Relaxed structures: HfSnS4

In HfSnS4, a fraction x of the S atoms was replaced by Se. Every composition used one cell of 12 atoms with 8 of these sites, and the atoms and the lattice relaxed.

HfSnS4 (Cm), relaxed in PBE+D3(BJ):
{"group": "Cm", "cell": {"a": 6.298, "b": 3.638, "c": 11.697, "beta": 90.01}, "sites": [["Hf", "2a", 0.1667, 0.5, 0.6265], ["S", "2a", 0, 0, 0.5031], ["S", "2a", 0.1667, 0.5, 0.2508], ["S", "2a", 0.3334, 0, 0.7497], ["S", "2a", 0.5, 0.5, 0.9963], ["Sn", "2a", 0.3333, 0, 0.1236]]}

HfSnSe2S2 (Cm), relaxed in PBE+D3(BJ):
{"group": "Cm", "cell": {"a": 24.92, "b": 3.708, "c": 6.406, "beta": 104.8}, "sites": [["Hf", "2a", 0.1867, 0, 0.5115], ["Hf", "2a", 0.1868, 0.5, 0.0113], ["S", "2a", 0.1287, 0, 0.7868], ["S", "2a", 0.2449, 0, 0.2369], ["S", "2a", 0.3771, 0, 0.72], ["S", "2a", 0.4993, 0.5, 0.0062], ["Se", "2a", 0.0059, 0.5, 0.5152], ["Se", "2a", 0.1202, 0.5, 0.2793], ["Se", "2a", 0.2535, 0.5, 0.7431], ["Se", "2a", 0.3706, 0.5, 0.2127], ["Sn", "2a", 0.4378, 0.5, 0.616], ["Sn", "2a", 0.4385, 0, 0.111]]}

HfSnSe4 (Cm), relaxed in PBE+D3(BJ):
{"group": "Cm", "cell": {"a": 6.535, "b": 3.777, "c": 12.294, "beta": 90.01}, "sites": [["Hf", "2a", 0.1667, 0.5, 0.6266], ["Se", "2a", 0.0001, 0, 0.4993], ["Se", "2a", 0.1667, 0.5, 0.2546], ["Se", "2a", 0.3334, 0, 0.7536], ["Se", "2a", 0.4999, 0.5, 0.9923], ["Sn", "2a", 0.3333, 0, 0.1236]]}
